Relaxed structures: Pb4SSe3

In Pb4SSe3, one S atom in 4 was replaced by N, Cl or As. All runs used one cell of 32 atoms, in which the atoms and the lattice relaxed.

As substituting for S in Pb4SSe3 (P4/mmm), 1 in 4, relaxed in PBEsol (GPAW):
{"group": "I4/mmm", "cell": {"a": 8.541, "c": 24.185}, "sites": [["As", "2a", 0, 0, 0], ["Pb", "4e", 0, 0, 0.1214], ["Pb", "4e", 0, 0, 0.3793], ["Pb", "8f", 0.25, 0.25, 0.25], ["Pb", "8g", 0, 0.5, 0.1217], ["Pb", "8h", 0.2481, 0.2481, 0], ["S", "2b", 0, 0, 0.5], ["S", "4c", 0, 0.5, 0], ["Se", "4d", 0, 0.5, 0.25], ["Se", "4e", 0, 0, 0.2516], ["Se", "16m", 0.2499, 0.2499, 0.3749]]}

As substituting for S in Pb4SSe3 (P4/mmm), 1 in 4, relaxed in r2SCAN (VASP):
{"group": "I4/mmm", "cell": {"a": 8.632, "c": 24.451}, "sites": [["As", "2a", 0, 0, 0], ["Pb", "4e", 0, 0, 0.1212], ["Pb", "4e", 0, 0, 0.3791], ["Pb", "8f", 0.25, 0.25, 0.25], ["Pb", "8g", 0, 0.5, 0.1218], ["Pb", "8h", 0.2479, 0.2479, 0], ["S", "2b", 0, 0, 0.5], ["S", "4c", 0, 0.5, 0], ["Se", "4d", 0, 0.5, 0.25], ["Se", "4e", 0, 0, 0.2519], ["Se", "16m", 0.2499, 0.2499, 0.3751]]}
